Crystal record: Ga3AlInBi3Sb2 (P1)

This crystal was derived from Ga3Al2Sb5 (C2; itself made from GaSb by substitution) by replacing 60% of the Sb by Bi in an ordered pattern, then replacing 50% of the Al by In in an ordered pattern.

Structure relaxed by r2SCAN in our DFT code. Relaxed separately: PBEsol (our DFT code) and the machine-learned potential PET-OMat-S.

Computing times, on virtual CPUs of a shared AMD EPYC server
Method | k-points | One run
r2SCAN (our DFT code) | 6×6×5 | 3.7 min on 2 CPUs
PBEsol (our DFT code) | 6×6×5 | 4.8 min on 1 CPU
r2SCAN+SOC (our DFT code) | 6×6×5 | 5.4 min on 6 CPUs
TASK (GPAW) | 6×6×5 | not given
HSE06 (our DFT code) | 6×6×5 | 1.8 min on 12 CPUs
PET-OMat-S | n/a | under 1 s on 1 CPU
One run is the wall time to compute the 10-atom cell from scratch, at fixed geometry with those k-points, plus any analysis of its bands, orbitals and charges, which differs between methods.

Triclinic, P1 (No. 1), with a = 6.352 Å, b = 7.758 Å, c = 7.779 Å, α = 80.4°, β = 66.0°, γ = 65.9°
In (0.190, 0.702, 0.105)
Al (0.001, 0.294, 0.891)
Ga (0.802, 0.907, 0.689), (0.611, 0.498, 0.503), (0.395, 0.099, 0.312)
Bi (0.362, 0.012, 0.997), (0.146, 0.597, 0.784), (0.566, 0.388, 0.206)
Sb (0.950, 0.199, 0.597), (0.727, 0.804, 0.414)

Method | Formation energy (eV/atom) | Volume per atom (Å³) | Bulk modulus (GPa)
r2SCAN | −0.105 | 31.95 | n/a
PBEsol | 0.003 | 31.58 | n/a
PET-OMat-S | −0.012 | 33.41 | 37

It has no band gap in r2SCAN. It has none in HSE06 either.

At 0 K, r2SCAN finds no imaginary vibration at the zone centre.